Relaxed structures: Ti2Pt2GeSi

In Ti2Pt2GeSi, one Pt atom in 16 was replaced by Cu or Au. All runs used one cell of 48 atoms, in which the atoms and the lattice relaxed.

Cu substituting for Pt in Ti2Pt2GeSi (P-4m2), 1 in 16, relaxed in r2SCAN:
{"group": "Fmm2", "cell": {"a": 16.665, "b": 16.674, "c": 11.801}, "sites": [["Cu", "4a", 0, 0, 0.5034], ["Ge", "8d", 0.1217, 0, 0.378], ["Ge", "8d", 0.1251, 0, 0.875], ["Ge", "16e", 0.125, 0.2499, 0.8748], ["Pt", "4a", 0, 0, 0.0037], ["Pt", "8b", 0.25, 0.25, 0.0035], ["Pt", "8c", 0, 0.2496, 0.5035], ["Pt", "8d", 0.2493, 0, 0.5038], ["Pt", "16e", 0.1248, 0.1248, 0.2468], ["Pt", "16e", 0.1248, 0.1245, 0.7458], ["Si", "8c", 0, 0.1233, 0.623], ["Si", "8c", 0, 0.125, 0.1251], ["Si", "16e", 0.2499, 0.1249, 0.625], ["Ti", "8c", 0, 0.1228, 0.3772], ["Ti", "8c", 0, 0.125, 0.8752], ["Ti", "8d", 0.1224, 0, 0.6223], ["Ti", "8d", 0.1251, 0, 0.125], ["Ti", "16e", 0.1251, 0.2498, 0.1251], ["Ti", "16e", 0.25, 0.1249, 0.875]]}

Cu substituting for Pt in Ti2Pt2GeSi (P-4m2), 1 in 16, relaxed in PBEsol:
{"group": "Fmm2", "cell": {"a": 16.589, "b": 16.597, "c": 11.745}, "sites": [["Cu", "4a", 0, 0, 0.5031], ["Ge", "8d", 0.1217, 0, 0.378], ["Ge", "8d", 0.1252, 0, 0.8751], ["Ge", "16e", 0.125, 0.2498, 0.8748], ["Pt", "4a", 0, 0, 0.0037], ["Pt", "8b", 0.25, 0.25, 0.0035], ["Pt", "8c", 0, 0.2495, 0.5035], ["Pt", "8d", 0.2492, 0, 0.5037], ["Pt", "16e", 0.1247, 0.1245, 0.7457], ["Pt", "16e", 0.1248, 0.1247, 0.247], ["Si", "8c", 0, 0.1232, 0.6229], ["Si", "8c", 0, 0.125, 0.1251], ["Si", "16e", 0.2499, 0.1249, 0.625], ["Ti", "8c", 0, 0.1228, 0.3772], ["Ti", "8c", 0, 0.125, 0.8752], ["Ti", "8d", 0.1224, 0, 0.6223], ["Ti", "8d", 0.1252, 0, 0.125], ["Ti", "16e", 0.1251, 0.2498, 0.1251], ["Ti", "16e", 0.2499, 0.1249, 0.8749]]}

Au substituting for Pt in Ti2Pt2GeSi (P-4m2), 1 in 16, spin-polarized, relaxed in r2SCAN:
{"group": "Fmm2", "cell": {"a": 16.721, "b": 16.723, "c": 11.836}, "sites": [["Au", "4a", 0, 0, 0.5035], ["Ge", "8d", 0.1249, 0, 0.8753], ["Ge", "8d", 0.1269, 0, 0.373], ["Ge", "16e", 0.1252, 0.2499, 0.8751], ["Pt", "4a", 0, 0, 0.0037], ["Pt", "8b", 0.25, 0.25, 0.0036], ["Pt", "8c", 0, 0.2499, 0.0034], ["Pt", "8d", 0.2499, 0, 0.0039], ["Pt", "16e", 0.125, 0.1252, 0.2462], ["Pt", "16e", 0.1252, 0.1249, 0.7465], ["Si", "8c", 0, 0.125, 0.1246], ["Si", "8c", 0, 0.1276, 0.6276], ["Si", "16e", 0.2499, 0.1252, 0.1249], ["Ti", "8c", 0, 0.125, 0.8754], ["Ti", "8c", 0, 0.1268, 0.3729], ["Ti", "8d", 0.1249, 0, 0.1247], ["Ti", "8d", 0.1269, 0, 0.6267], ["Ti", "16e", 0.1252, 0.2498, 0.1249], ["Ti", "16e", 0.2499, 0.1252, 0.875]]}

Au substituting for Pt in Ti2Pt2GeSi (P-4m2), 1 in 16, spin-polarized, relaxed in PBEsol:
{"group": "Fmm2", "cell": {"a": 16.645, "b": 16.647, "c": 11.78}, "sites": [["Au", "4a", 0, 0, 0.5033], ["Ge", "8d", 0.1249, 0, 0.8753], ["Ge", "8d", 0.127, 0, 0.373], ["Ge", "16e", 0.1252, 0.2499, 0.875], ["Pt", "4a", 0, 0, 0.0036], ["Pt", "8b", 0.25, 0.25, 0.0035], ["Pt", "8c", 0, 0.2499, 0.0033], ["Pt", "8d", 0.2499, 0, 0.0039], ["Pt", "16e", 0.1249, 0.1252, 0.2463], ["Pt", "16e", 0.1252, 0.1249, 0.7465], ["Si", "8c", 0, 0.125, 0.1246], ["Si", "8c", 0, 0.1276, 0.6276], ["Si", "16e", 0.2499, 0.1252, 0.1249], ["Ti", "8c", 0, 0.125, 0.8754], ["Ti", "8c", 0, 0.1268, 0.373], ["Ti", "8d", 0.1249, 0, 0.1247], ["Ti", "8d", 0.1269, 0, 0.6267], ["Ti", "16e", 0.1252, 0.2499, 0.1249], ["Ti", "16e", 0.2499, 0.1252, 0.875]]}
